Trigonal InGa5As3Bi3 from first principles

This crystal was derived from InGa5As3Sb3 (P3m1; itself made from GaSb by substitution) by replacing Sb by Bi.

How was it computed?
LDA: plane-wave DFT (VASP), gave the structure
r2SCANh: hybrid DFT (VASP), at the LDA geometry
PET-OMat-S+D3(BJ): machine-learned potential, relaxed for itself

Computing times, on virtual CPUs of a shared server
Method | k-points | One run
LDA (VASP) | 8×8×1 | not given
r2SCAN (GPAW) | 8×8×1 | 12 min on 4 CPUs
r2SCANh (VASP) | 4×4×1 | not given
PET-OMat-S+D3(BJ) | n/a | under 1 s on 1 CPU
One run is the wall time to compute the 12-atom cell from scratch, at fixed geometry with those k-points, plus any analysis of its bands, orbitals and charges, which differs between methods.

Spin-orbit coupling is left out of the properties listed below, though the crystal holds Bi.

Where are the atoms?
The crystal is trigonal, P3m1 (No. 156), with a = 4.234 Å, c = 21.024 Å. Its sites are Ga 1b (1/3, 2/3, 0.8443), 1c (2/3, 1/3, 0.9944), 1b (1/3, 2/3, 0.4893), 1c (2/3, 1/3, 0.6665), 1b (1/3, 2/3, 0.1722); As 1c (2/3, 1/3, 0.8777), 1b (1/3, 2/3, 0.3736), 1c (2/3, 1/3, 0.2055); In 1c (2/3, 1/3, 0.3306); Bi 1b (1/3, 2/3, 0.7147), 1c (2/3, 1/3, 0.5383), 1b (1/3, 2/3, 0.0430). In has 4 As at 2.61 to 2.63 Å.

What does the calculation predict?
Property | Method and value
Band gap (eV) | LDA gives 0.00, r2SCANh gives 0.27
Formation energy (eV/atom) | LDA gives −0.043, PET-OMat-S+D3(BJ) gives −0.017
Volume per atom (Å³) | LDA gives 27.20, PET-OMat-S+D3(BJ) gives 28.49
Bulk modulus (GPa) | PET-OMat-S+D3(BJ) gives 49

It has no band gap in LDA.

What is known of its stability?
At 0 K, PET-OMat-S+D3(BJ) finds a vibration that is very soft or unstable.